Relaxed structures: MoReS2Te2

Hydrostatic pressure was applied to MoReS2Te2. The atoms and the lattice relaxed at each pressure.

MoReS2Te2 (P-6m2), at 1.5 GPa, relaxed in PBE+D3(BJ) (VASP):
{"group": "P-6m2", "cell": {"a": 3.357, "c": 12.429}, "sites": [["Mo", "1b", 0, 0, 0.5], ["Re", "1c", "1/3", "2/3", 0], ["S", "2g", 0, 0, 0.1141], ["Te", "2h", "1/3", "2/3", 0.3497]]}

MoReS2Te2 (P-6m2), at 3 GPa, relaxed in PBE+D3(BJ) (VASP):
{"group": "P-6m2", "cell": {"a": 3.339, "c": 12.277}, "sites": [["Mo", "1b", 0, 0, 0.5], ["Re", "1c", "1/3", "2/3", 0], ["S", "2g", 0, 0, 0.1159], ["Te", "2h", "1/3", "2/3", 0.3476]]}

MoReS2Te2 (P-6m2), at 4.5 GPa, relaxed in PBE+D3(BJ) (VASP):
{"group": "P-6m2", "cell": {"a": 3.322, "c": 12.158}, "sites": [["Mo", "1b", 0, 0, 0.5], ["Re", "1c", "1/3", "2/3", 0], ["S", "2g", 0, 0, 0.1175], ["Te", "2h", "1/3", "2/3", 0.3459]]}

MoReS2Te2 (P-6m2), at 6 GPa, relaxed in PBE+D3(BJ) (VASP):
{"group": "P-6m2", "cell": {"a": 3.304, "c": 12.064}, "sites": [["Mo", "1b", 0, 0, 0.5], ["Re", "1c", "1/3", "2/3", 0], ["S", "2g", 0, 0, 0.119], ["Te", "2h", "1/3", "2/3", 0.3445]]}
